Relaxed structures: In2SSeTe

One point defect at a time was put into a sheet of In2SSeTe: In vacancy (5-fold site); Se-on-Te antisite. The perfect cell has 35 atoms. Its lattice was held, and the atoms relaxed.

A sheet of In2SSeTe, relaxed in r2SCAN:
35
Lattice="-2.0552 10.5273 0 -8.1086 -6.9879 0 0 0 19.7004" pbc="T T F"
S -6.888 -5.356 6.364
S -4.865 -1.856 6.364
S -8.927 -1.843 6.364
S -2.842 1.645 6.364
S -6.904 1.658 6.364
S -4.881 5.158 6.364
S -2.858 8.659 6.364
In -6.897 -3.016 7.396
In -8.936 0.498 7.396
In -4.874 0.485 7.396
In -0.812 0.472 7.396
In -6.913 3.998 7.396
In -2.851 3.985 7.396
In -4.89 7.499 7.396
Se -6.898 -3.019 9.923
Se -8.937 0.495 9.923
Se -4.875 0.482 9.923
Se -0.812 0.469 9.923
Se -6.914 3.995 9.923
Se -2.852 3.982 9.923
Se -4.891 7.496 9.923
In -4.866 -4.194 11.588
In -6.905 -0.681 11.588
In -2.843 -0.694 11.588
In -8.944 2.833 11.588
In -4.882 2.82 11.588
In -0.82 2.807 11.588
In -2.859 6.32 11.588
Te -6.901 -5.353 13.176
Te -4.878 -1.852 13.176
Te -8.94 -1.839 13.176
Te -2.855 1.648 13.176
Te -6.917 1.661 13.176
Te -4.894 5.162 13.176
Te -2.871 8.662 13.176

A sheet of In2SSeTe, relaxed in PBEsol:
35
Lattice="-1.9572 10.2877 0 -7.9209 -6.8677 0 0 0 19.7004" pbc="T T F"
S -6.742 -5.264 6.317
S -8.712 -1.836 6.317
S -4.758 -1.832 6.317
S -6.729 1.595 6.317
S -2.775 1.599 6.317
S -4.745 5.027 6.317
S -2.762 8.459 6.317
In -6.735 -2.979 7.393
In -8.706 0.449 7.393
In -4.752 0.453 7.393
In -0.798 0.457 7.393
In -6.722 3.881 7.393
In -2.768 3.885 7.393
In -4.739 7.312 7.393
Se -6.726 -2.978 9.934
Se -8.696 0.45 9.934
Se -4.742 0.454 9.934
Se -0.788 0.458 9.934
Se -6.713 3.882 9.934
Se -2.759 3.886 9.934
Se -4.729 7.314 9.934
In -6.717 -0.693 11.575
In -2.763 -0.689 11.575
In -8.687 2.735 11.575
In -4.733 2.739 11.575
In -0.779 2.743 11.575
In -6.704 6.167 11.575
In -2.75 6.171 11.575
Te -6.721 -5.268 13.229
Te -8.692 -1.84 13.229
Te -4.738 -1.837 13.229
Te -6.708 1.591 13.229
Te -2.754 1.595 13.229
Te -4.725 5.023 13.229
Te -2.741 8.455 13.229

A neutral In vacancy (5-fold site) in a sheet of In2SSeTe, 35-atom cell, relaxed in r2SCAN (doubtful: the cells may differ in a second way, such as a distortion that only some of them made, so their differences needn't come from the stated change):
34
Lattice="-2.0552 10.5273 0 -8.1086 -6.9879 0 0 0 19.7004" pbc="T T F"
S -5.972 -1.259 6.527
S -3.901 2.318 6.497
S -1.856 5.884 6.624
S -1.977 -1.242 6.666
S -7.959 2.278 6.708
S -5.899 5.776 6.7
S -7.973 -4.777 6.845
In -5.864 1.055 7.5
In -3.81 4.621 7.606
In -7.939 4.635 7.698
In -3.977 -2.387 7.819
In -7.967 -2.348 7.808
In -1.962 8.195 7.814
In -1.998 1.062 7.875
Se -5.981 -3.168 9.615
Se -4.26 0.309 9.575
Se -2.287 3.637 9.591
Se -8.271 -0.026 9.687
Se -4.186 7.058 9.722
Se -2.296 10.223 9.715
Se -6.64 3.804 9.881
In -8.153 2.132 11.325
In -6.037 -1.083 11.398
In -5.993 5.945 11.35
In -3.876 2.324 11.489
In -2 5.745 11.47
In -1.851 -1.412 11.595
Te -7.791 -4.822 11.796
Te -6.041 1.26 13.046
Te -8.043 -2.409 13.128
Te -4.096 -2.344 13.082
Te -1.882 1.085 13.128
Te -4.153 4.681 13.085
Te -1.859 8.117 13.235

A neutral In vacancy (5-fold site) in a sheet of In2SSeTe, 35-atom cell, relaxed in PBEsol (doubtful: the cells may differ in a second way, such as a distortion that only some of them made, so their differences needn't come from the stated change):
34
Lattice="-1.9572 10.2877 0 -7.9209 -6.8677 0 0 0 19.7004" pbc="T T F"
S -5.847 -1.208 6.6
S -1.954 -1.189 6.624
S -7.803 2.229 6.62
S -3.904 2.231 6.649
S -1.835 5.728 6.626
S -7.842 -4.672 6.705
S -5.777 5.636 6.654
In -3.769 4.524 7.743
In -7.815 -2.355 7.777
In -3.892 -2.358 7.791
In -5.859 1.038 7.786
In -1.943 1.07 7.843
In -7.779 4.509 7.752
In -1.888 8.024 7.759
Se -5.856 -3.272 9.619
Se -2.101 3.51 9.622
Se -7.892 -0.026 9.669
Se -3.981 0.122 9.711
Se -3.959 6.86 9.678
Se -2.078 10.096 9.654
Se -6.201 3.542 9.76
In -7.866 2.14 11.337
In -5.86 5.771 11.308
In -5.911 -1.085 11.433
In -1.95 5.628 11.441
In -1.916 -1.269 11.471
In -3.75 2.245 11.513
Te -7.527 -4.786 11.689
Te -7.855 -2.414 13.122
Te -3.991 -2.326 13.105
Te -5.865 1.22 13.131
Te -4.043 4.582 13.095
Te -1.815 7.957 13.139
Te -1.762 1.063 13.174

A neutral Se-on-Te antisite in a sheet of In2SSeTe, 35-atom cell, relaxed in r2SCAN:
35
Lattice="-2.0552 10.5273 0 -8.1086 -6.9879 0 0 0 19.7004" pbc="T T F"
S -6.89 -5.357 6.354
S -4.861 -1.853 6.374
S -8.936 -1.844 6.372
S -2.849 1.647 6.373
S -6.906 1.651 6.374
S -4.88 5.164 6.373
S -2.856 8.652 6.373
In -6.9 -3.019 7.39
In -8.936 0.491 7.416
In -4.876 0.484 7.415
In -0.812 0.471 7.39
In -6.917 3.999 7.391
In -2.859 3.984 7.415
In -4.889 7.503 7.416
Se -6.899 -2.991 9.913
Se -8.95 0.513 9.942
Se -4.874 0.482 9.943
Se -0.835 0.453 9.913
Se -6.89 3.985 9.914
Se -2.829 3.986 9.941
Se -4.899 7.475 9.942
In -4.92 -4.218 11.582
In -2.862 -0.733 11.608
In -6.928 -0.642 11.606
In -4.836 2.823 11.606
In -0.768 2.772 11.579
In -8.938 2.894 11.581
In -2.857 6.321 11.628
Se -6.899 -5.353 12.917
Te -8.93 -1.881 13.182
Te -4.92 -1.877 13.18
Te -2.809 1.625 13.179
Te -6.916 1.712 13.18
Te -4.931 5.175 13.183
Te -2.837 8.689 13.184

A neutral Se-on-Te antisite in a sheet of In2SSeTe, 35-atom cell, relaxed in PBEsol:
35
Lattice="-1.9572 10.2877 0 -7.9209 -6.8677 0 0 0 19.7004" pbc="T T F"
S -6.743 -5.261 6.308
S -8.72 -1.833 6.325
S -4.753 -1.828 6.322
S -6.731 1.593 6.322
S -2.779 1.607 6.323
S -4.742 5.036 6.324
S -2.76 8.457 6.324
In -6.737 -2.977 7.394
In -8.704 0.448 7.419
In -4.753 0.456 7.41
In -0.797 0.46 7.395
In -6.724 3.885 7.393
In -2.774 3.888 7.42
In -4.737 7.32 7.418
Se -6.728 -2.95 9.923
Se -0.813 0.44 9.924
Se -4.741 0.453 9.943
Se -6.684 3.866 9.922
Se -8.718 0.472 9.952
Se -2.727 3.891 9.953
Se -4.738 7.281 9.951
In -4.796 -4.147 11.578
In -6.741 -0.658 11.588
In -2.782 -0.733 11.588
In -4.686 2.74 11.591
In -0.734 2.708 11.583
In -8.681 2.788 11.577
In -2.749 6.169 11.629
Se -6.72 -5.271 12.969
Te -8.679 -1.879 13.232
Te -4.78 -1.859 13.221
Te -6.703 1.634 13.221
Te -2.718 1.564 13.223
Te -4.763 5.031 13.232
Te -2.714 8.483 13.231
